Crystal record: Ta3GeSn2 (P3m1)

This crystal was modelled from Si3GeSn2 (P3m1; itself made from Si by substitution) by replacing Si by Ta.

How was it computed?
Structure relaxed by r2SCAN in the program VASP. Relaxed separately: PBE (GPAW), the machine-learned potential PET-OMat-S and SCAN (VASP).

Computing times, on virtual CPUs of a shared server
Method | k-points | One run
r2SCAN (VASP) | 10×10×3 | not given
r2SCAN (GPAW) | 10×10×3 | 4.6 min on 8 CPUs
PBE (GPAW) | 10×10×3 | 74 s on 2 CPUs
SCAN (VASP) | 10×10×3 | not given
PET-OMat-S | n/a | under 1 s on 1 CPU
One run is the wall time to compute the 6-atom cell from scratch, at fixed geometry with those k-points, plus any analysis of its bands, orbitals and charges, which differs between methods.

An atom moved by 1.4 Å as the cell relaxed, so its bonds may not be those that it was built with. The cell's proportions changed by 43% as it relaxed. A machine-learned potential finds that this structure, once disturbed, distorts and gains at least 270 meV per atom. The density of states is a broadened average over interpolated bands, and can be 20% or more from the value at the Fermi level itself.

Where are the atoms?
The crystal is trigonal, P3m1 (No. 156), with a = 4.452 Å, c = 7.977 Å. Its sites are Ta 1c (2/3, 1/3, 0.534), 1a (0, 0, 0.688), 1c (2/3, 1/3, 0.855); Ge 1b (1/3, 2/3, 0.721); Sn 1a (0, 0, 0.323), 1b (1/3, 2/3, 0.128).

What is known of its stability?
At 0 K, PET-OMat-S finds it unstable against strain. In r2SCAN it is unstable against its elements.

What does the calculation predict?
Property | Method and value
Formation energy (eV/atom) | r2SCAN gives 0.436, PBE gives 0.412, PET-OMat-S gives 0.411, SCAN gives 0.391
Volume per atom (Å³) | r2SCAN gives 22.83, PBE gives 23.11, PET-OMat-S gives 23.29, SCAN gives 22.27
Density of states at E_F (states/eV per atom) | r2SCAN gives 0.64, PBE gives 0.79, SCAN gives 0.68

It has no band gap in r2SCAN, and the states at the Fermi level are mainly Ta d. Local-orbital PBEsol in the program SIESTA has no result, as its relaxation didn't settle in 14 steps.